Relaxed structures: WMo3

In WMo3, a fraction x of the Mo atoms was replaced by Co. Every composition used one cell of 8 atoms with 6 of these sites, and the atoms and the lattice relaxed.

W2Co3Mo3 (C2), unstable to distortion according to a learned potential, relaxed in PBEsol (VASP):
{"group": "C2", "cell": {"a": 5.135, "b": 8.513, "c": 5.247, "beta": 109.39}, "sites": [["Co", "2b", 0, 0.9578, 0.5], ["Co", "4c", 0.2417, 0.2553, 0.182], ["Mo", "2b", 0, 0.5268, 0.5], ["Mo", "4c", 0.2248, 0.2495, 0.6955], ["W", "2a", 0, 0.0015, 0], ["W", "2a", 0, 0.5043, 0]]}

WCo3 (Pmmm), spin-polarized, relaxed in PBEsol (VASP):
{"group": "Pmmm", "cell": {"a": 2.592, "b": 3.471, "c": 5.09}, "sites": [["Co", "1c", 0, 0, 0.5], ["Co", "2t", 0.5, 0.5, 0.2664], ["W", "1a", 0, 0, 0]]}
